Crystal record: MgGdP2 (I41/amd)

The starting structure is that of MgPrSi2 (I41/amd), with Pr replaced by Gd, and Si replaced by P.

VASP relaxed the atoms and the lattice in PBE+U, with PBE PAW potentials (Mg, P, Gd), a 520 eV cutoff, Gaussian smearing of 0.1 eV, U = 6 eV on Gd f and 6×6×6 k-points along the computed cell's own vectors. The spins are collinear and spin–orbit coupling is left out, so no moment has an orbital part. An atom's moment is the part within a sphere round it, so the atoms' moments needn't add up to the cell's. In a test, a search of spin orders like the one below ended with antiparallel spins for three in four known antiferromagnets, and with parallel ones for seven in eight ferromagnets.

Computing times, on virtual CPUs of a shared server
Method | k-points | Work | Runs | Total CPU time
PBE+U (VASP) | 6×6×6 | 1 cell of 16 atoms, relaxed | 8 | 19 h
A total includes any relaxation, mostly from another method's geometry, and further runs for band edges, spin states, other properties or references, whose cells and meshes can differ.

A machine-learned potential finds that the relaxed structure, once disturbed, distorts and gains about 49 meV per atom or more. The PBE+U formation energy is against the pure elements, each relaxed by the same method, and has no fitted corrections. In a test on known compounds, such values lay typically 0.05 eV per atom from measured enthalpies, and over 0.18 in one case of ten. It doesn't show whether the crystal is stable against other compounds.

Property | Method and value
Net spin moment of the 16-atom cell | PBE+U gives 0.00 μB
Formation energy | PBE+U gives −0.720 eV/atom
Volume | PBE+U gives 20.29 Å³ per atom

In PBE+U the state given has antiparallel spins that cancel, and no gap or one of under 0.1 eV. Its spins started with sizes of 7 μB on Gd. The crystal was first relaxed from a start with parallel spins, and two other patterns of signs were then tried at that geometry. The lower lay 3 meV per atom of Gd below the first state, so it was relaxed in its turn and is the one given. The first had parallel spins, with a net moment of 28.45 μB for this cell. So small a difference leaves the true order open. The relaxation kept the symmetry of the atoms and their starting spins. Any distortions of under 0.02 Å were then averaged out.

The crystal is tetragonal (I41/amd). Its 16-atom cell in JSON:
{"lattice_angstrom": [[0.0, -3.9941, 0.0], [-3.9941, 0.0, 0.0], [1.997, -1.997, -20.3458]], "species": ["Mg", "Mg", "Mg", "Mg", "P", "P", "P", "P", "P", "P", "P", "P", "Gd", "Gd", "Gd", "Gd"], "fractional": [[0.4999, 0.0001, 0.0002], [0.0001, 0.4999, 0.9998], [0.7499, 0.2501, 0.5002], [0.2501, 0.7499, 0.4998], [0.7086, 0.7914, 0.5829], [0.8468, 0.6532, 0.3065], [0.6532, 0.8468, 0.6935], [0.9032, 0.0968, 0.1935], [0.0414, 0.9586, 0.9171], [0.0968, 0.9032, 0.8065], [0.9586, 0.0414, 0.0829], [0.7914, 0.7086, 0.4171], [0.1747, 0.3253, 0.6506], [0.3253, 0.1747, 0.3494], [0.4247, 0.5753, 0.1506], [0.5753, 0.4247, 0.8494]]}

Spin moments in μB, in the same order of atoms:
PBE+U: 0.00 0.00 0.00 0.00 −0.01 0.04 −0.04 0.04 −0.01 −0.04 0.01 0.01 6.91 −6.91 −6.91 6.91